Relaxed structures: ZrTiSe4

In ZrTiSe4, one Se atom in 16 (next to 1 Ti and 2 Zr) was replaced by C or Sn. All runs used one cell of 24 atoms, in which the atoms and the lattice relaxed.

C substituting for Se (next to 1 Ti and 2 Zr) in ZrTiSe4 (P2/m), 1 in 16, relaxed in r2SCAN+rVV10:
24
Lattice="-6.3203 0 -6.0323 6.3232 0 -5.9868 0.0014 -7.3055 -6.0095" pbc="T T T"
Se -2.166 -7.282 -13.573
C 1.184 -5.479 -12.872
Zr 0.137 -7.153 -12.129
Ti -3.141 -5.479 -12.063
Ti 2.924 -5.479 -12.069
Zr 0.137 -3.805 -12.129
Se -4.146 -7.299 -10.542
Se -1.177 -5.479 -10.463
Se -4.146 -3.659 -10.542
Se 2.203 -3.578 -10.464
Se -1.113 -1.882 -10.505
Se 5.205 -5.479 -10.435
Se 1.106 -5.479 -7.595
Se -2.214 -3.641 -7.562
Se -5.173 -1.824 -7.633
Se 1.149 -1.829 -7.61
Se 4.154 -3.676 -7.541
Se 4.108 -0.011 -7.539
Zr -0.049 -3.647 -6.025
Ti -3.146 -1.804 -6.05
Ti 3.176 -1.849 -6.027
Zr 6.273 -0.005 -6.002
Se -1.115 -1.77 -4.496
Se 2.202 -0.075 -4.454

C substituting for Se (next to 1 Ti and 2 Zr) in ZrTiSe4 (P2/m), 1 in 16, relaxed in rVV10:
24
Lattice="-6.3854 0 -6.0612 6.3878 0 -6.0149 0.0012 -7.379 -6.038" pbc="T T T"
Se -2.187 -7.355 -13.657
C 1.194 -5.534 -12.946
Zr 0.143 -7.221 -12.195
Zr 0.143 -3.847 -12.195
Ti -3.169 -5.534 -12.117
Ti 2.947 -5.534 -12.138
Se -4.191 -7.375 -10.57
Se -4.191 -3.694 -10.57
Se -1.185 -5.534 -10.49
Se 5.264 -5.534 -10.459
Se 2.223 -3.619 -10.494
Se -1.125 -1.9 -10.534
Se -5.231 -1.842 -7.69
Se 1.156 -1.847 -7.666
Se 1.113 -5.534 -7.649
Se -2.233 -3.678 -7.619
Se 4.198 -3.714 -7.596
Se 4.153 -0.012 -7.596
Zr -0.053 -3.685 -6.05
Ti 3.208 -1.871 -6.055
Ti -3.178 -1.819 -6.078
Zr 6.334 -0.004 -6.027
Se -1.126 -1.789 -4.496
Se 2.222 -0.071 -4.456

Sn substituting for Se (next to 1 Ti and 2 Zr) in ZrTiSe4 (P2/m), 1 in 16, relaxed in r2SCAN+rVV10:
24
Lattice="-6.2519 0 -6.2796 6.3362 0 -6.3184 0.0421 -7.2496 -6.299" pbc="T T T"
Sn 1.863 -5.437 -14.827
Se 4.052 -7.154 -14.108
Ti -3.083 -5.437 -12.671
Zr -0.028 -3.55 -12.464
Ti 3.367 -5.437 -12.223
Se -4.086 -7.213 -11.09
Se -4.086 -3.662 -11.09
Se -1.079 -5.437 -10.974
Se 2.223 -3.591 -10.99
Se -1.055 -1.765 -10.973
Se 5.417 -5.437 -10.911
Se 1.146 -5.437 -7.985
Se 4.205 -3.612 -7.863
Se -5.181 -1.919 -7.896
Se 1.113 -1.706 -7.916
Se -2.284 -3.721 -7.79
Se -2.089 -0.013 -7.844
Zr 0.055 -7.236 -6.377
Zr 0.055 -3.638 -6.377
Ti -3.179 -1.813 -6.274
Ti 3.115 -1.812 -6.293
Zr -0.07 -0.075 -6.165
Se -1.097 -1.86 -4.674
Se 2.18 -0.034 -4.691

Sn substituting for Se (next to 1 Ti and 2 Zr) in ZrTiSe4 (P2/m), 1 in 16, relaxed in rVV10:
24
Lattice="-6.3147 0 -6.291 6.3986 0 -6.3286 0.042 -7.322 -6.3098" pbc="T T T"
Sn 1.723 -5.492 -14.866
Se 4.109 -7.236 -14.169
Ti -3.108 -5.492 -12.693
Zr -0.04 -3.577 -12.463
Ti 3.418 -5.492 -12.285
Se -4.124 -7.291 -11.084
Se -4.124 -3.692 -11.084
Se -1.083 -5.492 -10.951
Se 2.253 -3.645 -10.992
Se -1.063 -1.769 -10.953
Se 5.465 -5.492 -10.916
Se 1.168 -5.492 -8.029
Se 1.129 -1.713 -7.953
Se 4.259 -3.65 -7.897
Se -5.228 -1.948 -7.934
Se -2.098 -0.011 -7.878
Se -2.289 -3.747 -7.84
Zr 0.065 -7.31 -6.399
Zr 0.065 -3.673 -6.399
Ti -3.204 -1.852 -6.28
Ti 3.153 -1.809 -6.299
Zr -0.082 -0.084 -6.153
Se 2.211 -0.016 -4.682
Se -1.105 -1.892 -4.643
